Orthorhombic GdRhZn from first principles

The starting structure is Materials Project mp-1103440.

Method
VASP relaxed the atoms and the lattice in PBE+U, with PBE PAW potentials (Zn, Rh_pv, Gd), a 520 eV cutoff, Gaussian smearing of 0.1 eV, U = 6 eV on Gd f and 4×7×3 k-points along the computed cell's own vectors. The spins are collinear and spin–orbit coupling is left out, so no moment has an orbital part. An atom's moment is the part within a sphere round it, so the atoms' moments needn't add up to the cell's. In a test, a search of spin orders like the one below ended with antiparallel spins for three in four known antiferromagnets, and with parallel ones for seven in eight ferromagnets.

Computing times, on virtual CPUs of a shared Intel Xeon server
Method | k-points | Work | Runs | Total CPU time
PBE+U (VASP) | 4×7×3 | 1 cell of 12 atoms, relaxed | 7 | 39 h
A total includes any relaxation, mostly from another method's geometry, and further runs for band edges, spin states, other properties or references, whose cells and meshes can differ.

The PBE+U formation energy is against the pure elements, each relaxed by the same method, and has no fitted corrections. In a test on known compounds, such values lay typically 0.05 eV per atom from measured enthalpies, and over 0.18 in one case of ten. It doesn't show whether the crystal is stable against other compounds.

Structure
The crystal is orthorhombic (Pnma). Its 12-atom cell in fractional coordinates:
a, b, c = 7.02, 4.109, 8.137 Å; α, β, γ = 90°, 90°, 90°
Zn 0.6398 0.25 0.0646
Zn 0.1398 0.25 0.4354
Zn 0.3602 0.75 0.9354
Zn 0.8602 0.75 0.5646
Rh 0.2598 0.25 0.1207
Rh 0.7598 0.25 0.3793
Rh 0.7402 0.75 0.8793
Rh 0.2402 0.75 0.6207
Gd 0.036 0.25 0.8145
Gd 0.536 0.25 0.6855
Gd 0.964 0.75 0.1855
Gd 0.464 0.75 0.3145

Spin moments in μB, in the same order of atoms:
PBE+U: 0.00 0.00 0.00 0.00 −0.10 −0.10 −0.10 −0.10 6.92 6.92 6.92 6.92

Results
Property | Method and value
Net spin moment of the 12-atom cell | PBE+U gives 28.52 μB
Formation energy | PBE+U gives −0.662 eV/atom
Volume | PBE+U gives 19.56 Å³ per atom

In PBE+U the state given has parallel spins, and no gap or one of under 0.1 eV. Its spins started with sizes of 7 μB on Gd. The crystal was first relaxed from a start with parallel spins, and two other patterns of signs were then tried at that geometry. The first state is the one given. The nearest other had antiparallel spins that cancel, and lay within 1 meV per atom of Gd of it, above or below. So small a difference leaves the true order open. The relaxation kept the symmetry of the atoms and their starting spins. Any distortions of under 0.02 Å were then averaged out.